Relaxed structures: MgZn4O5

Films of MgZn4O5 with (100) faces were cut to different thicknesses. Each has the bulk's composition, and bare surfaces. Indices refer to the conventional cell of the ordered crystal (C2/m). On the cubic axes of the simpler crystal in which Mg and Zn aren't told apart, (100) is of the type {211}. The in-plane lattice was held at the bulk's, and all atoms relaxed.

MgZn4O5 (C2/m), relaxed in r2SCAN+D4:
{"group": "C2/m", "cell": {"a": 9.948, "b": 3.003, "c": 7.348, "beta": 119.51}, "sites": [["Mg", "2b", 0, 0.5, 0], ["O", "2d", 0, 0.5, 0.5], ["O", "4i", 0.0977, 0, 0.902], ["O", "4i", 0.199, 0.5, 0.2973], ["Zn", "4i", 0.1019, 0, 0.4021], ["Zn", "4i", 0.1983, 0.5, 0.801]]}

The (100) surface of MgZn4O5 (C2/m), 4.3 Å film, relaxed in r2SCAN:
10
Lattice="3.0117 0 0 0 7.3693 0 0 0 16.462" pbc="T T F"
O 0 3.6 6.682
Zn 0 7.195 6.947
Zn 1.506 2.651 7.072
O 1.506 6.116 7.216
O 0 1.228 8.231
Mg 0 4.913 8.231
O 1.506 3.71 9.246
Zn 1.506 7.175 9.39
Zn 0 2.63 9.515
O 0 6.226 9.78

The (100) surface of MgZn4O5 (C2/m), 4.3 Å film, relaxed in PBEsol:
10
Lattice="3.0127 0 0 0 7.3667 0 0 0 16.462" pbc="T T F"
O 0 3.585 6.688
Zn 0 7.191 6.94
Zn 1.506 2.635 7.095
O 1.506 6.102 7.182
O 0 1.228 8.231
Mg 0 4.911 8.231
O 1.506 3.72 9.28
Zn 1.506 7.187 9.367
Zn 0 2.632 9.522
O 0 6.237 9.774

The (100) surface of MgZn4O5 (C2/m), 4.3 Å film, relaxed in r2SCAN+D4:
10
Lattice="3.0028 0 0 0 7.3479 0 0 0 16.462" pbc="T T F"
O 0 3.59 6.681
Zn 0 7.177 6.938
Zn 1.501 2.637 7.075
O 1.501 6.098 7.219
O 0 1.225 8.231
Mg 0 4.899 8.231
O 1.501 3.699 9.243
Zn 1.501 7.16 9.387
Zn 0 2.62 9.524
O 0 6.207 9.781

The (100) surface of MgZn4O5 (C2/m), 8.7 Å film, relaxed in r2SCAN:
20
Lattice="3.0117 0 0 0 7.3693 0 0 0 20.8025" pbc="T T F"
O 0 3.418 6.572
Zn 0 7.132 6.842
Zn 1.506 2.515 7.161
O 1.506 6.069 7.307
Mg 0 4.711 8.079
O 0 1.129 8.194
O 1.506 3.699 9.115
Zn 1.506 7.366 9.192
O 0 6.115 9.941
Zn 0 2.505 9.961
Zn 1.506 4.864 10.841
O 1.506 1.254 10.861
Zn 0 0.004 11.611
O 0 3.67 11.687
O 1.506 6.24 12.609
Mg 1.506 2.658 12.724
O 0 1.3 13.495
Zn 0 4.854 13.642
Zn 1.506 0.237 13.961
O 1.506 3.952 14.231

The (100) surface of MgZn4O5 (C2/m), 8.7 Å film, relaxed in PBEsol:
20
Lattice="3.0127 0 0 0 7.3667 0 0 0 20.8025" pbc="T T F"
O 0 3.398 6.56
Zn 0 7.146 6.855
Zn 1.506 2.506 7.161
O 1.506 6.065 7.281
Mg 0 4.708 8.07
O 0 1.14 8.214
O 1.506 3.701 9.116
Zn 1.506 7.362 9.198
O 0 6.11 9.931
Zn 0 2.509 9.963
Zn 1.506 4.858 10.84
O 1.506 1.257 10.871
Zn 0 0.004 11.604
O 0 3.665 11.687
O 1.506 6.227 12.588
Mg 1.506 2.658 12.733
O 0 1.302 13.521
Zn 0 4.861 13.642
Zn 1.506 0.22 13.947
O 1.506 3.969 14.243

The (100) surface of MgZn4O5 (C2/m), 8.7 Å film, relaxed in r2SCAN+D4:
20
Lattice="3.0028 0 0 0 7.3479 0 0 0 20.8025" pbc="T T F"
O 0 3.413 6.576
Zn 0 7.121 6.841
Zn 1.501 2.509 7.172
O 1.501 6.057 7.315
Mg 0 4.704 8.083
O 0 1.132 8.202
O 1.501 3.691 9.116
Zn 1.501 7.344 9.194
O 0 6.097 9.94
Zn 0 2.499 9.961
Zn 1.501 4.849 10.841
O 1.501 1.251 10.862
Zn 0 0.004 11.608
O 0 3.657 11.687
O 1.501 6.216 12.601
Mg 1.501 2.644 12.719
O 0 1.291 13.488
Zn 0 4.839 13.63
Zn 1.501 0.227 13.961
O 1.501 3.935 14.226

The (100) surface of MgZn4O5 (C2/m), 13.0 Å film, relaxed in r2SCAN:
30
Lattice="3.0117 0 0 0 7.3693 0 0 0 25.1431" pbc="T T F"
O 0 3.428 6.579
Zn 0 7.122 6.861
Zn 1.506 2.515 7.137
O 1.506 6.058 7.3
Mg 0 4.715 8.083
O 0 1.134 8.181
O 1.506 3.704 9.139
Zn 1.506 7.36 9.215
Zn 0 2.489 9.923
O 0 6.129 9.937
O 1.506 1.262 10.826
Zn 1.506 4.887 10.824
Zn 0 7.364 11.717
O 0 3.665 11.75
Mg 1.506 2.456 12.572
O 1.506 6.141 12.572
O 0 1.248 13.393
Zn 0 4.918 13.426
Zn 1.506 0.026 14.319
O 1.506 3.651 14.317
Zn 0 2.424 15.22
O 0 6.153 15.206
Zn 1.506 4.922 15.928
O 1.506 1.209 16.004
O 0 3.779 16.962
Mg 0 0.198 17.061
O 1.506 6.225 17.843
Zn 1.506 2.398 18.006
Zn 0 5.16 18.282
O 0 1.485 18.564

The (100) surface of MgZn4O5 (C2/m), 13.0 Å film, relaxed in PBEsol:
30
Lattice="3.0127 0 0 0 7.3667 0 0 0 25.1431" pbc="T T F"
O 0 3.408 6.574
Zn 0 7.122 6.861
Zn 1.506 2.497 7.144
O 1.506 6.045 7.287
Mg 0 4.71 8.083
O 0 1.141 8.182
O 1.506 3.7 9.145
Zn 1.506 7.352 9.212
Zn 0 2.487 9.926
O 0 6.125 9.936
O 1.506 1.261 10.822
Zn 1.506 4.882 10.829
Zn 0 7.358 11.711
O 0 3.668 11.753
Mg 1.506 2.456 12.572
O 1.506 6.139 12.572
O 0 1.244 13.39
Zn 0 4.92 13.432
Zn 1.506 0.029 14.314
O 1.506 3.65 14.321
Zn 0 2.424 15.217
O 0 6.153 15.207
Zn 1.506 4.926 15.931
O 1.506 1.211 15.998
O 0 3.77 16.961
Mg 0 0.201 17.061
O 1.506 6.233 17.856
Zn 1.506 2.414 17.999
Zn 0 5.156 18.282
O 0 1.503 18.57

The (100) surface of MgZn4O5 (C2/m), 13.0 Å film, relaxed in r2SCAN+D4:
30
Lattice="3.0028 0 0 0 7.3479 0 0 0 25.1431" pbc="T T F"
O 0 3.42 6.586
Zn 0 7.109 6.87
Zn 1.501 2.506 7.15
O 1.501 6.042 7.31
Mg 0 4.704 8.09
O 0 1.134 8.196
O 1.501 3.695 9.145
Zn 1.501 7.338 9.225
Zn 0 2.483 9.931
O 0 6.109 9.943
O 1.501 1.258 10.834
Zn 1.501 4.872 10.828
Zn 0 7.343 11.719
O 0 3.653 11.751
Mg 1.501 2.449 12.572
O 1.501 6.123 12.572
O 0 1.246 13.392
Zn 0 4.903 13.424
Zn 1.501 0.027 14.315
O 1.501 3.64 14.309
Zn 0 2.416 15.212
O 0 6.137 15.201
Zn 1.501 4.908 15.919
O 1.501 1.204 15.998
O 0 3.765 16.947
Mg 0 0.195 17.053
O 1.501 6.204 17.833
Zn 1.501 2.393 17.993
Zn 0 5.137 18.273
O 0 1.479 18.557

The (100) surface of MgZn4O5 (C2/m), 17.4 Å film, relaxed in r2SCAN:
40
Lattice="3.0117 0 0 0 7.3693 0 0 0 29.4836" pbc="T T F"
O 0 3.44 6.584
Zn 0 7.137 6.863
Zn 1.506 2.528 7.141
O 1.506 6.071 7.294
Mg 0 4.729 8.088
O 0 1.145 8.189
O 1.506 3.711 9.144
Zn 1.506 7.368 9.214
Zn 0 2.498 9.926
O 0 6.133 9.922
O 1.506 1.266 10.838
Zn 1.506 4.893 10.829
Zn 0 7.364 11.707
O 0 3.668 11.754
O 1.506 6.152 12.549
Mg 1.506 2.471 12.573
O 0 1.255 13.418
Zn 0 4.917 13.449
Zn 1.506 0.015 14.294
O 1.506 3.671 14.321
Zn 0 2.442 15.19
O 0 6.155 15.162
Zn 1.506 4.909 16.035
O 1.506 1.201 16.066
O 0 3.674 16.935
Mg 0 7.354 16.911
O 1.506 6.157 17.73
Zn 1.506 2.462 17.777
O 0 1.191 18.645
Zn 0 4.933 18.655
O 1.506 3.693 19.561
Zn 1.506 7.328 19.558
Zn 0 2.458 20.269
O 0 6.114 20.34
O 1.506 1.311 21.294
Mg 1.506 5.097 21.395
O 0 3.755 22.189
Zn 0 7.297 22.343
Zn 1.506 2.689 22.62
O 1.506 6.386 22.899

The (100) surface of MgZn4O5 (C2/m), 17.4 Å film, relaxed in PBEsol:
40
Lattice="3.0127 0 0 0 7.3667 0 0 0 29.4836" pbc="T T F"
O 0 3.426 6.578
Zn 0 7.142 6.866
Zn 1.506 2.517 7.149
O 1.506 6.063 7.278
Mg 0 4.729 8.088
O 0 1.157 8.193
O 1.506 3.711 9.15
Zn 1.506 7.364 9.213
Zn 0 2.499 9.929
O 0 6.13 9.916
O 1.506 1.267 10.836
Zn 1.506 4.89 10.832
Zn 0 7.359 11.701
O 0 3.671 11.757
O 1.506 6.149 12.543
Mg 1.506 2.47 12.576
O 0 1.251 13.419
Zn 0 4.917 13.451
Zn 1.506 0.016 14.288
O 1.506 3.67 14.328
Zn 0 2.44 15.195
O 0 6.152 15.155
Zn 1.506 4.905 16.033
O 1.506 1.205 16.065
O 0 3.673 16.94
Mg 0 7.352 16.907
O 1.506 6.152 17.726
Zn 1.506 2.464 17.783
O 0 1.189 18.647
Zn 0 4.932 18.651
O 1.506 3.693 19.567
Zn 1.506 7.323 19.554
Zn 0 2.459 20.271
O 0 6.111 20.334
O 1.506 1.298 21.29
Mg 1.506 5.093 21.396
O 0 3.759 22.206
Zn 0 7.305 22.335
Zn 1.506 2.68 22.617
O 1.506 6.396 22.905

The (100) surface of MgZn4O5 (C2/m), 17.4 Å film, relaxed in r2SCAN+D4:
40
Lattice="3.0028 0 0 0 7.3479 0 0 0 29.4836" pbc="T T F"
O 0 3.431 6.598
Zn 0 7.123 6.879
Zn 1.501 2.518 7.161
O 1.501 6.054 7.312
Mg 0 4.717 8.102
O 0 1.144 8.211
O 1.501 3.701 9.156
Zn 1.501 7.345 9.231
Zn 0 2.491 9.94
O 0 6.112 9.935
Zn 1.501 4.878 10.839
O 1.501 1.262 10.852
Zn 0 7.343 11.716
O 0 3.656 11.762
Mg 1.501 2.464 12.579
O 1.501 6.133 12.556
O 0 1.253 13.422
Zn 0 4.902 13.453
Zn 1.501 0.015 14.295
O 1.501 3.66 14.321
Zn 0 2.435 15.188
O 0 6.137 15.163
Zn 1.501 4.895 16.031
O 1.501 1.197 16.062
O 0 3.664 16.928
Mg 0 7.333 16.904
O 1.501 6.141 17.722
Zn 1.501 2.454 17.767
O 0 1.187 18.632
Zn 0 4.919 18.644
O 1.501 3.685 19.548
Zn 1.501 7.306 19.544
Zn 0 2.452 20.252
O 0 6.096 20.328
O 1.501 1.305 21.272
Mg 1.501 5.08 21.381
O 0 3.743 22.172
Zn 0 7.279 22.323
Zn 1.501 2.674 22.605
O 1.501 6.366 22.886
